Relaxed structures: MgInGaO4

In MgInGaO4, one In atom in 4 was replaced by Si, Zn or Ge. All runs used one cell of 28 atoms, in which the atoms and the lattice relaxed.

MgInGaO4 (Imma), relaxed in r2SCAN (VASP):
{"group": "Imma", "cell": {"a": 6.03, "b": 6.149, "c": 8.552}, "sites": [["Ga", "4e", 0, 0.25, 0.6296], ["In", "4a", 0, 0, 0], ["Mg", "4c", 0.25, 0.25, 0.25], ["O", "8h", 0, 0.0092, 0.2513], ["O", "8i", 0.2487, 0.25, 0.494]]}

MgInGaO4 (Imma), relaxed in PBEsol (VASP):
{"group": "Imma", "cell": {"a": 6.031, "b": 6.148, "c": 8.556}, "sites": [["Ga", "4e", 0, 0.25, 0.6304], ["In", "4a", 0, 0, 0], ["Mg", "4c", 0.25, 0.25, 0.25], ["O", "8h", 0, 0.0093, 0.2513], ["O", "8i", 0.2482, 0.25, 0.4942]]}

Si substituting for In in MgInGaO4 (Imma), 1 in 4, relaxed in r2SCAN (VASP):
{"group": "P2/m", "cell": {"a": 6.105, "b": 5.979, "c": 8.413, "beta": 90.15}, "sites": [["Ga", "2m", 0.2514, 0, 0.6381], ["Ga", "2n", 0.265, 0.5, 0.8777], ["In", "1a", 0, 0, 0], ["In", "1f", 0, 0.5, 0.5], ["In", "1h", 0.5, 0.5, 0.5], ["Mg", "4o", 0.2529, 0.2473, 0.2467], ["O", "2m", 0.0144, 0, 0.2497], ["O", "2m", 0.4969, 0, 0.2165], ["O", "2n", 0.0069, 0.5, 0.2325], ["O", "2n", 0.481, 0.5, 0.2459], ["O", "4o", 0.2533, 0.2437, 0.4946], ["O", "4o", 0.2869, 0.2196, 0.002], ["Si", "1d", 0.5, 0, 0]]}

Si substituting for In in MgInGaO4 (Imma), 1 in 4, relaxed in PBEsol (VASP):
{"group": "P2/m", "cell": {"a": 6.107, "b": 5.984, "c": 8.418, "beta": 90.25}, "sites": [["Ga", "2m", 0.2515, 0, 0.6386], ["Ga", "2n", 0.2655, 0.5, 0.8766], ["In", "1a", 0, 0, 0], ["In", "1f", 0, 0.5, 0.5], ["In", "1h", 0.5, 0.5, 0.5], ["Mg", "4o", 0.2521, 0.2474, 0.2469], ["O", "2m", 0.0139, 0, 0.2499], ["O", "2m", 0.4965, 0, 0.2169], ["O", "2n", 0.0063, 0.5, 0.2325], ["O", "2n", 0.4807, 0.5, 0.2458], ["O", "4o", 0.2532, 0.2434, 0.495], ["O", "4o", 0.2865, 0.2202, 0.0016], ["Si", "1d", 0.5, 0, 0]]}

Zn substituting for In in MgInGaO4 (Imma), 1 in 4, spin-polarized, relaxed in r2SCAN (VASP):
{"group": "P2/m", "cell": {"a": 6.09, "b": 6.017, "c": 8.478, "beta": 90.59}, "sites": [["Ga", "2m", 0.2466, 0, 0.3677], ["Ga", "2n", 0.2528, 0.5, 0.1268], ["In", "1a", 0, 0, 0], ["In", "1f", 0, 0.5, 0.5], ["In", "1h", 0.5, 0.5, 0.5], ["Mg", "4o", 0.2557, 0.2488, 0.7551], ["O", "2m", 0.0157, 0, 0.7484], ["O", "2m", 0.4966, 0, 0.7577], ["O", "2n", 0.0096, 0.5, 0.754], ["O", "2n", 0.4887, 0.5, 0.7509], ["O", "4o", 0.2511, 0.2462, 0.5068], ["O", "4o", 0.2575, 0.2454, 0.9969], ["Zn", "1d", 0.5, 0, 0]]}

Zn substituting for In in MgInGaO4 (Imma), 1 in 4, spin-polarized, relaxed in PBEsol (VASP):
{"group": "P2/m", "cell": {"a": 6.088, "b": 6.017, "c": 8.485, "beta": 90.62}, "sites": [["Ga", "2m", 0.247, 0, 0.3666], ["Ga", "2n", 0.2522, 0.5, 0.1278], ["In", "1a", 0, 0, 0], ["In", "1f", 0, 0.5, 0.5], ["In", "1h", 0.5, 0.5, 0.5], ["Mg", "4o", 0.2563, 0.2484, 0.7549], ["O", "2m", 0.0158, 0, 0.7485], ["O", "2m", 0.4968, 0, 0.7577], ["O", "2n", 0.0103, 0.5, 0.754], ["O", "2n", 0.489, 0.5, 0.7508], ["O", "4o", 0.251, 0.2458, 0.5065], ["O", "4o", 0.2575, 0.2459, 0.9974], ["Zn", "1d", 0.5, 0, 0]]}

Ge substituting for In in MgInGaO4 (Imma), 1 in 4, relaxed in r2SCAN (VASP):
{"group": "P2/m", "cell": {"a": 6.123, "b": 6.017, "c": 8.487, "beta": 90.03}, "sites": [["Ga", "2m", 0.2491, 0, 0.3665], ["Ga", "2n", 0.2593, 0.5, 0.1265], ["Ge", "1d", 0.5, 0, 0], ["In", "1a", 0, 0, 0], ["In", "1f", 0, 0.5, 0.5], ["In", "1h", 0.5, 0.5, 0.5], ["Mg", "4o", 0.2514, 0.2487, 0.7516], ["O", "2m", 0.013, 0, 0.7499], ["O", "2m", 0.4958, 0, 0.7706], ["O", "2n", 0.0078, 0.5, 0.7596], ["O", "2n", 0.4842, 0.5, 0.7524], ["O", "4o", 0.252, 0.2457, 0.506], ["O", "4o", 0.2736, 0.2323, 0.9969]]}

Ge substituting for In in MgInGaO4 (Imma), 1 in 4, relaxed in PBEsol (VASP):
{"group": "P2/m", "cell": {"a": 6.126, "b": 6.021, "c": 8.493, "beta": 90.05}, "sites": [["Ga", "2m", 0.2491, 0, 0.6342], ["Ga", "2n", 0.2596, 0.5, 0.8722], ["Ge", "1d", 0.5, 0, 0], ["In", "1a", 0, 0, 0], ["In", "1f", 0, 0.5, 0.5], ["In", "1h", 0.5, 0.5, 0.5], ["Mg", "4o", 0.2508, 0.2488, 0.2485], ["O", "2m", 0.0126, 0, 0.2502], ["O", "2m", 0.4952, 0, 0.2296], ["O", "2n", 0.0075, 0.5, 0.2404], ["O", "2n", 0.4839, 0.5, 0.2476], ["O", "4o", 0.2519, 0.2453, 0.4944], ["O", "4o", 0.2731, 0.233, 0.0028]]}
